Relaxed structures: Cr3Au5

In Cr3Au5 at 6 GPa, every Cr atom was replaced by Mn or Mo. Each began in the structure of Cr3Au5, and the atoms and the lattice relaxed at 6 GPa within its symmetry.

Cr3Au5 (Cmmm), at 6 GPa, spin-polarized, not the ground state, relaxed in r2SCAN:
{"group": "Cmmm", "cell": {"a": 7.346, "b": 8.362, "c": 4.256}, "sites": [["Au", "2b", 0, 0.5, 0], ["Au", "4e", 0.25, 0.25, 0], ["Au", "4h", 0.223, 0, 0.5], ["Cr", "2a", 0, 0, 0], ["Cr", "4j", 0, 0.2696, 0.5]]}

Cr3Au5 (Cmmm), at 6 GPa, spin-polarized, not the ground state, relaxed in r2SCAN+rVV10:
{"group": "Cmmm", "cell": {"a": 7.306, "b": 8.326, "c": 4.234}, "sites": [["Au", "2b", 0, 0.5, 0], ["Au", "4e", 0.25, 0.25, 0], ["Au", "4h", 0.2236, 0, 0.5], ["Cr", "2a", 0, 0, 0], ["Cr", "4j", 0, 0.2692, 0.5]]}

Mn3Au5 (Cmmm), at 6 GPa, spin-polarized, relaxed in r2SCAN (doubtful):
{"group": "Cmmm", "cell": {"a": 7.14, "b": 8.491, "c": 4.267}, "sites": [["Au", "2b", 0, 0.5, 0], ["Au", "4e", 0.25, 0.25, 0], ["Au", "4h", 0.218, 0, 0.5], ["Mn", "2a", 0, 0, 0], ["Mn", "4j", 0, 0.2709, 0.5]]}

Mn3Au5 (Cmmm), at 6 GPa, spin-polarized, relaxed in PBEsol:
{"group": "Cmmm", "cell": {"a": 7.263, "b": 8.203, "c": 4.145}, "sites": [["Au", "2b", 0, 0.5, 0], ["Au", "4e", 0.25, 0.25, 0], ["Au", "4h", 0.2222, 0, 0.5], ["Mn", "2a", 0, 0, 0], ["Mn", "4j", 0, 0.2665, 0.5]]}

Mn3Au5 (Cmmm), at 6 GPa, spin-polarized, relaxed in r2SCAN+rVV10:
{"group": "Cmmm", "cell": {"a": 7.124, "b": 8.438, "c": 4.238}, "sites": [["Au", "2b", 0, 0.5, 0], ["Au", "4e", 0.25, 0.25, 0], ["Au", "4h", 0.2189, 0, 0.5], ["Mn", "2a", 0, 0, 0], ["Mn", "4j", 0, 0.2704, 0.5]]}

Mn3Au5 (Cmmm), at 6 GPa, spin-polarized, relaxed in HSE06:
{"group": "Cmmm", "cell": {"a": 7.273, "b": 8.512, "c": 4.277}, "sites": [["Au", "2b", 0, 0.5, 0], ["Au", "4e", 0.25, 0.25, 0], ["Au", "4h", 0.2185, 0, 0.5], ["Mn", "2a", 0, 0, 0], ["Mn", "4j", 0, 0.2738, 0.5]]}

Mo3Au5 (Cmmm), at 6 GPa, relaxed in r2SCAN:
{"group": "Cmmm", "cell": {"a": 7.905, "b": 8.524, "c": 3.865}, "sites": [["Au", "2b", 0, 0.5, 0], ["Au", "4e", 0.25, 0.25, 0], ["Au", "4j", 0, 0.2635, 0.5], ["Mo", "2a", 0, 0, 0], ["Mo", "4h", 0.2138, 0, 0.5]]}

Mo3Au5 (Cmmm), at 6 GPa, relaxed in PBEsol:
{"group": "Cmmm", "cell": {"a": 7.915, "b": 8.398, "c": 3.824}, "sites": [["Au", "2b", 0, 0.5, 0], ["Au", "4e", 0.25, 0.25, 0], ["Au", "4j", 0, 0.2584, 0.5], ["Mo", "2a", 0, 0, 0], ["Mo", "4h", 0.2212, 0, 0.5]]}

Mo3Au5 (Cmmm), at 6 GPa, relaxed in r2SCAN+rVV10:
{"group": "Cmmm", "cell": {"a": 7.922, "b": 8.469, "c": 3.831}, "sites": [["Au", "2b", 0, 0.5, 0], ["Au", "4e", 0.25, 0.25, 0], ["Au", "4j", 0, 0.2606, 0.5], ["Mo", "2a", 0, 0, 0], ["Mo", "4h", 0.2188, 0, 0.5]]}

Mo3Au5 (Cmmm), at 6 GPa, relaxed in HSE06:
{"group": "Cmmm", "cell": {"a": 7.557, "b": 8.691, "c": 3.979}, "sites": [["Au", "2b", 0, 0.5, 0], ["Au", "4e", 0.25, 0.25, 0], ["Au", "4j", 0, 0.2759, 0.5], ["Mo", "2a", 0, 0, 0], ["Mo", "4h", 0.1961, 0, 0.5]]}
